Crystal record: PtMnO2 (P4/mmm)

This crystal was modelled from PdNiO2 (P4/mmm; itself made from NiO by substitution) by replacing Ni by Mn, then replacing Pd by Pt.

How was it computed?
PBE: plane-wave DFT (VASP), gave the structure
CHGNet 0.3.0: machine-learned potential, relaxed for itself

Computing times, on virtual CPUs of a shared server
Method | k-points | One run
PBE (VASP) | 9×9×9 | 3.6 min on 2 CPUs
CHGNet 0.3.0 | n/a | under 1 s on 1 CPU
One run is the wall time to compute the 8-atom cell from scratch, at fixed geometry with those k-points, plus any analysis of its bands, orbitals and charges, which differs between methods.

A machine-learned potential finds that this structure, once disturbed, distorts and gains at least 320 meV per atom. PBE often misses the gap of magnetic compounds like this one. The formation energy's elemental references include antiferromagnetic fcc Mn. The density of states is a broadened average over interpolated bands, and can be 20% or more from the value at the Fermi level itself. Bulk PtMnO2 was computed with one antiparallel order, which can lower its symmetry. At its relaxed geometry under PBE, the parallel order ends about 55 meV per magnetic atom higher, and no other order was tried.

Where are the atoms?
data_PtMnO2
_symmetry_space_group_name_H-M 'P4/mmm'
_symmetry_Int_Tables_number 123
_cell_length_a 3.205
_cell_length_b 3.205
_cell_length_c 4.569
_cell_angle_alpha 90
_cell_angle_beta 90
_cell_angle_gamma 90
loop_
_atom_site_label
_atom_site_fract_x
_atom_site_fract_y
_atom_site_fract_z
O1 0 0 0.5
O2 0.5 0.5 0
Mn1 0.5 0.5 0.5
Pt1 0 0 0

What does the calculation predict?
Formation energy (eV/atom): PBE gives −0.418
Volume per atom (Å³): PBE gives 11.74, CHGNet 0.3.0 gives 12.05
Density of states within 0.4 eV of E_F (states/eV per atom): PBE gives 0.38

It has no band gap in PBE, and the states at the Fermi level are mainly Pt d and O p.

What is known of its stability?
At 0 K, CHGNet 0.3.0 finds it unstable, with imaginary vibration at the zone centre (down to 293i cm⁻¹).